Relaxed structures: CoS2

One point defect at a time was put into CoS2: S vacancy; Co vacancy; N interstitial. The perfect cell has 24 atoms. Its lattice was held, and the atoms relaxed.

A neutral S vacancy in CoS2 (Pa-3), 24-atom cell, spin-polarized, relaxed in PBEsol:
{"group": "R3", "cell": {"a": 7.628, "c": 18.686}, "sites": [["Co", "3a", 0, 0, 0.001], ["Co", "3a", 0, 0, 0.4998], ["Co", "9b", 0.0176, 0.5081, 0.4998], ["Co", "9b", 0.1669, 0.3351, 0.334], ["S", "3a", 0, 0, 0.3001], ["S", "3a", 0, 0, 0.6899], ["S", "3a", 0, 0, 0.8075], ["S", "9b", 0.0015, 0.7443, 0.563], ["S", "9b", 0.0082, 0.7557, 0.0669], ["S", "9b", 0.0869, 0.4095, 0.1041], ["S", "9b", 0.088, 0.4118, 0.6024]]}

A neutral Co vacancy in CoS2 (Pa-3), 24-atom cell, spin-polarized, relaxed in PBEsol:
{"group": "R-3", "cell": {"a": 7.628, "c": 18.686}, "sites": [["Co", "3b", 0, 0, 0.5], ["Co", "9d", 0, 0.5, 0.5], ["Co", "9e", 0, 0.5, 0], ["S", "6c", 0, 0, 0.1901], ["S", "6c", 0, 0, 0.3081], ["S", "18f", 0.0101, 0.7505, 0.0642], ["S", "18f", 0.0198, 0.7617, 0.5647]]}

A neutral N interstitial in CoS2 (Pa-3), 24-atom cell, spin-polarized, relaxed in PBEsol:
25
Lattice="5.3941 0 5.3941 0 5.3941 5.3941 0 -5.3941 5.3941" pbc="T T T"
S 0.655 -0.639 1.983
N 2.611 1.509 4.407
S 0.655 -2.117 4.739
S 1.977 0.141 4.653
S 0.664 3.395 4.727
Co 0.001 -0.023 5.385
S 3.421 -0.776 6.099
S 2.089 -3.321 7.431
S 0.667 -0.619 7.435
S 2.092 2.091 7.372
Co 2.709 0.077 8.038
Co 2.687 5.275 7.972
Co 0.054 -2.68 8.06
Co 0.024 2.724 8.059
S 3.459 -1.843 8.694
S 4.78 0.672 8.705
S 3.384 3.299 8.675
S 2.057 0.673 10.108
Co 2.789 -2.45 10.788
Co 2.702 2.648 10.776
S 3.345 -0.52 11.391
S 4.811 2.048 11.4
S 4.775 -3.319 11.452
S 4.715 0.658 14.102
Co 5.385 0.016 16.125
